Trigonal In3B5P6As2 from first principles

This crystal was modelled from In3Ga5P6As2 (R3m; itself made from GaP by substitution) by replacing Ga by B.

Method
Structure relaxed by PBEsol in the program VASP. Relaxed separately: the machine-learned potential PET-OMAD-S.

Computing times, on virtual CPUs of a shared Intel Xeon server
Method | k-points | One run
PBEsol (VASP) | 9×9×9 | 7.4 min on 8 CPUs
r2SCAN (VASP) | 9×9×9 | 8.1 min on 8 CPUs
HSE06 (VASP) | 5×5×5 | 1.7 h on 16 CPUs
PET-OMAD-S | n/a | under 1 s on 1 CPU
One run is the wall time to compute the 16-atom cell from scratch, at fixed geometry with those k-points, plus any analysis of its bands, orbitals and charges, which differs between methods.

An atom moved by 2.2 Å as the cell relaxed, so its bonds may not be those that it was built with. The cell's proportions changed by 36% as it relaxed. A machine-learned potential finds that this structure, once disturbed, distorts and gains at least 162 meV per atom. The formation energy's elemental references include orthorhombic P. The density of states is a broadened average over interpolated bands, and can be 20% or more from the value at the Fermi level itself.

Structure
data_In3B5P6As2
_symmetry_space_group_name_H-M 'R3m'
_symmetry_Int_Tables_number 160
_cell_length_a 3.204
_cell_length_b 3.204
_cell_length_c 85.742
_cell_angle_alpha 90
_cell_angle_beta 90
_cell_angle_gamma 120
loop_
_atom_site_label
_atom_site_fract_x
_atom_site_fract_y
_atom_site_fract_z
P1 0 0 0.9601
P2 0 0 0.5711
P3 0 0 0.8417
P4 0 0 0.4779
P5 0 0 0.1141
P6 0 0 0.3489
B1 0 0 0.2307
B2 0 0 0.8643
B3 0 0 0.5007
B4 0 0 0.137
B5 0 0 0.7733
As1 0 0 0.2064
As2 0 0 0.749
In1 0 0 0.9918
In2 0 0 0.6021
In3 0 0 0.3809

Properties
Method | Formation energy (eV/atom) | Volume per atom (Å³) | Density of states within 0.4 eV of E_F (states/eV per atom)
PBEsol | −0.025 | 15.88 | 0.21
PET-OMAD-S | −0.023 | 15.86 | n/a

It has no band gap in PBEsol.

Stability
At 0 K, PET-OMAD-S finds a vibration that is very soft or unstable.